Cs5KFe2O5 (Cm)

The starting structure is that of Cs6Fe2O5 (Cm), with the Cs on one of its sites replaced by K.

VASP relaxed the atoms and the lattice in PBE+U, with PBE PAW potentials (O, K_sv, Fe_pv, Cs_sv), a 520 eV cutoff, Gaussian smearing of 0.05 eV, U = 5.3 eV on Fe d and 4×4×3 k-points along the computed cell's own vectors. r2SCAN was run once at that geometry, with no U, from the same starting spins. The spins are collinear and spin–orbit coupling is left out, so no moment has an orbital part. An atom's moment is the part within a sphere round it, so the atoms' moments needn't add up to the cell's. In a test, such moments on V to Ni lay typically 0.2 to 0.4 μB from measured ordered moments. In a test, a search of spin orders like the one below ended with antiparallel spins for three in four known antiferromagnets, and with parallel ones for seven in eight ferromagnets.

Computing times, on virtual CPUs of a shared Intel Xeon server
Method | k-points | Work | Runs | Total CPU time
PBE+U (VASP) | 4×4×3 | 1 cell of 13 atoms, relaxed | 10 | 4.3 h
r2SCAN (VASP) | 4×4×3 | 1 cell of 13 atoms, fixed geometry | 1 | 32 min
A total includes any relaxation, mostly from another method's geometry, and further runs for band edges, spin states, other properties or references, whose cells and meshes can differ.

The PBE+U formation energy is against the pure elements, each relaxed by the same method but with no U on Fe. It includes the fitted corrections of Wang et al. (2021) that the Materials Project uses: −0.687 eV for each O and −2.256 eV for each Fe. In a test on known compounds, such values lay typically 0.05 eV per atom from measured enthalpies, and over 0.18 in one case of ten. It doesn't show whether the crystal is stable against other compounds.

Property | Method and value
Net spin moment of the 13-atom cell | PBE+U gives 0.00 μB, r2SCAN gives 0.00 μB
Formation energy | PBE+U gives −1.430 eV/atom
Volume | PBE+U gives 26.25 Å³ per atom

In PBE+U the state given has antiparallel spins that cancel, and a gap at the computed k-points. Its spins started with sizes of 5 μB on Fe. The crystal was first relaxed from a start with parallel spins, and two other patterns of signs were then tried at that geometry. The lower lay 25 meV per atom of Fe below the first state, so it was relaxed in its turn and is the one given. The first had parallel spins, with a net moment of 8.00 μB for this cell. An order that wasn't tried may lie lower. The relaxation kept the symmetry of the atoms and their starting spins. Any distortions of under 0.02 Å were then averaged out.

The crystal is monoclinic, Cm (No. 8), with a = 7.428 Å, b = 12.512 Å, c = 7.403 Å, β = 97.2°. These and the sites are of the conventional cell, and the computed one has 13 atoms.

Element | Site | Position | Spin moment in PBE+U (μB) | Spin moment in r2SCAN (μB)
O | 2a | 0.4236, 0, 0.2248 | 0.00 | 0.00
O | 4b | 0.1359, 0.3697, 0.5878 | −0.08 | −0.16
O | 4b | 0.0391, 0.1279, 0.0527 | 0.08 | 0.16
K | 2a | 0.7253, 0, 0.0237 | 0.00 | 0.00
Fe | 2a | 0.1694, 0, 0.1221 | 3.66 | 3.50
Fe | 2a | 0.5514, 0, 0.4722 | −3.66 | −3.50
Cs | 2a | 0.9787, 0, 0.6529 | 0.00 | 0.00
Cs | 4b | 0.3416, 0.2460, 0.3158 | 0.00 | 0.00
Cs | 4b | 0.3610, 0.2073, 0.8232 | 0.00 | 0.00